Relaxed structures: InGaSe2

In InGaSe2, every Se atom was replaced by S or Te. Each began in the structure of InGaSe2, and the atoms and the lattice relaxed within its symmetry.

InGaSe2 (P-6m2), relaxed in PBE+D3(BJ) (VASP):
{"group": "P-6m2", "cell": {"a": 3.896, "c": 16.388}, "sites": [["Ga", "2g", 0, 0, 0.0748], ["In", "2h", "1/3", "2/3", 0.415], ["Se", "2g", 0, 0, 0.3317], ["Se", "2h", "1/3", "2/3", 0.1432]]}

InGaSe2 (P-6m2), relaxed in LDA (GPAW):
{"group": "P-6m2", "cell": {"a": 3.835, "c": 16.093}, "sites": [["Ga", "2g", 0, 0, 0.0751], ["In", "2h", "1/3", "2/3", 0.4153], ["Se", "2g", 0, 0, 0.3319], ["Se", "2h", "1/3", "2/3", 0.1445]]}

InGaSe2 (P-6m2), relaxed in optB88-vdW (CP2K):
{"group": "P-6m2", "cell": {"a": 3.962, "c": 16.65}, "sites": [["Ga", "2g", 0, 0, 0.0747], ["In", "2h", "1/3", "2/3", 0.4152], ["Se", "2g", 0, 0, 0.333], ["Se", "2h", "1/3", "2/3", 0.1424]]}

InGaS2 (P-6m2), relaxed in PBE+D3(BJ) (VASP):
{"group": "P-6m2", "cell": {"a": 3.727, "c": 15.843}, "sites": [["Ga", "2g", 0, 0, 0.0774], ["In", "2h", "1/3", "2/3", 0.412], ["S", "2g", 0, 0, 0.3317], ["S", "2h", "1/3", "2/3", 0.1419]]}

InGaS2 (P-6m2), relaxed in LDA (GPAW):
{"group": "P-6m2", "cell": {"a": 3.677, "c": 15.569}, "sites": [["Ga", "2g", 0, 0, 0.0777], ["In", "2h", "1/3", "2/3", 0.4124], ["S", "2g", 0, 0, 0.3317], ["S", "2h", "1/3", "2/3", 0.1438]]}

InGaS2 (P-6m2), relaxed in optB88-vdW (CP2K):
{"group": "P-6m2", "cell": {"a": 3.775, "c": 16.028}, "sites": [["Ga", "2g", 0, 0, 0.0773], ["In", "2h", "1/3", "2/3", 0.4119], ["S", "2g", 0, 0, 0.3321], ["S", "2h", "1/3", "2/3", 0.1415]]}

InGaTe2 (P-6m2), relaxed in PBE+D3(BJ) (VASP):
{"group": "P-6m2", "cell": {"a": 4.191, "c": 17.143}, "sites": [["Ga", "2g", 0, 0, 0.0714], ["In", "2h", "1/3", "2/3", 0.4189], ["Te", "2g", 0, 0, 0.333], ["Te", "2h", "1/3", "2/3", 0.1431]]}

InGaS2 (P-6m2), held on the lattice of InGaSe2, relaxed in PBE+D3(BJ) (VASP):
{"group": "P-6m2", "cell": {"a": 3.896, "c": 16.388}, "sites": [["Ga", "2g", 0, 0, 0.0756], ["In", "2h", "1/3", "2/3", 0.4141], ["S", "2g", 0, 0, 0.3416], ["S", "2h", "1/3", "2/3", 0.1337]]}

InGaS2 (P-6m2), held on the lattice of InGaSe2, relaxed in LDA (GPAW):
{"group": "P-6m2", "cell": {"a": 3.835, "c": 16.092}, "sites": [["Ga", "2g", 0, 0, 0.0757], ["In", "2h", "1/3", "2/3", 0.4144], ["S", "2g", 0, 0, 0.3417], ["S", "2h", "1/3", "2/3", 0.135]]}
